Crystal record: W4GeSi7 (Imm2)

The starting structure is that of WSi2 (I4/mmm), with 1/8 of the Si replaced by Ge in one ordered arrangement.

VASP relaxed the cell in r2SCAN, with PBE PAW potentials (Si, Ge_d, W_sv), a 500 eV cutoff, Gaussian smearing of 0.1 eV. A copy was also relaxed with PBEsol (VASP) and the machine-learned potential SevenNet-l3i5.

Computing times, on virtual CPUs of a shared server
Method | k-points | One run
r2SCAN (VASP) | 8×8×8 | not given
r2SCAN (GPAW) | 8×8×8 | 7.5 min on 8 CPUs
PBEsol (VASP) | 8×8×8 | not given
MS2 (GPAW) | 8×8×8 | 7.8 min on 8 CPUs
SevenNet-l3i5 | n/a | under 1 s on 1 CPU
One run is the wall time to compute the 12-atom cell from scratch, at fixed geometry with those k-points, plus any analysis of its bands, orbitals and charges, which differs between methods.

The density of states is a broadened average over interpolated bands, and can be 20% or more from the value at the Fermi level itself.

The crystal is orthorhombic (Imm2). Its primitive cell in extended XYZ format, in Å:
12
Lattice="-2.2823 4.5665 3.9244 2.2823 -4.5665 3.9244 2.2823 4.5665 -3.9244" pbc="T T T"
Si 2.282 2.31 1.286
Si 2.282 2.282 -1.291
Si 0 2.257 5.211
Si 0 2.285 2.633
Si 0 4.567 1.315
Si 0 0 1.273
Si 0 0 6.554
Ge 2.282 0 2.618
W 0 6.868 0.014
W 0 2.265 0.014
W 0 4.567 3.901
W 0 0 3.944

Property | r2SCAN | PBEsol | SevenNet-l3i5
Formation energy (eV/atom) | −0.240 | −0.385 | −0.299
Volume per atom (Å³) | 13.63 | 13.57 | 13.93
Bulk modulus (GPa) | n/a | n/a | 217
Density of states within 0.4 eV of E_F (states/eV per atom) | 0.11 | 0.14 | n/a

It has no band gap in r2SCAN, and the states at the Fermi level are mainly W d.

At 0 K, SevenNet-l3i5 finds no imaginary vibration at the zone centre.